Ca2Pd3AgIn4 (P-4m2)

This crystal was modelled from Ca2Pd3AgGa4 (P-4m2) by replacing Ga by In.

The geometry is from r2SCAN (VASP, 450 eV cutoff) under symmetry constraints. Values from PBEsol (VASP) and the machine-learned potential MACE-MPA-0 follow a separate relaxation.

Computing times, on virtual CPUs of a shared Intel Xeon server
Method | k-points | One run
r2SCAN (VASP) | 7×7×3 | 3.1 min on 2 CPUs
PBEsol (VASP) | 7×7×3 | 3.9 min on 1 CPU
LAK (VASP) | 7×7×3 | 6.1 min on 2 CPUs
TM (VASP) | 7×7×3 | 28 min on 2 CPUs
MACE-MPA-0 | n/a | under 1 s on 1 CPU
One run is the wall time to compute the 10-atom cell from scratch, at fixed geometry with those k-points, plus any analysis of its bands, orbitals and charges, which differs between methods.

In a related crystal, the density of states at E_F still moved on a denser k-mesh. The density of states is a broadened average over interpolated bands, and can be 20% or more from the value at the Fermi level itself.

The crystal is tetragonal (P-4m2). Its primitive cell in POSCAR format:
Ca2Pd3AgIn4
1.0
-4.336 0 0
0 -4.336 0
0 0 12.0111
Ca In Pd Ag
2 4 3 1
Direct
0 0.5 0.2646
0.5 0 0.7354
0.5 0.5 0.5
0 0 0.5
0 0.5 0.8613
0.5 0 0.1387
0 0 0
0 0.5 0.6416
0.5 0 0.3584
0.5 0.5 0

At 0 K, MACE-MPA-0 finds no imaginary vibration in a supercell of 40 atoms.

Method | Formation energy (eV/atom) | Volume per atom (Å³) | Bulk modulus (GPa) | Density of states at E_F (states/eV per atom)
r2SCAN | −0.556 | 22.58 | n/a | 0.46
PBEsol | −0.496 | 21.95 | n/a | 0.47
MACE-MPA-0 | −0.500 | 23.23 | 55 | n/a

It has no band gap in r2SCAN.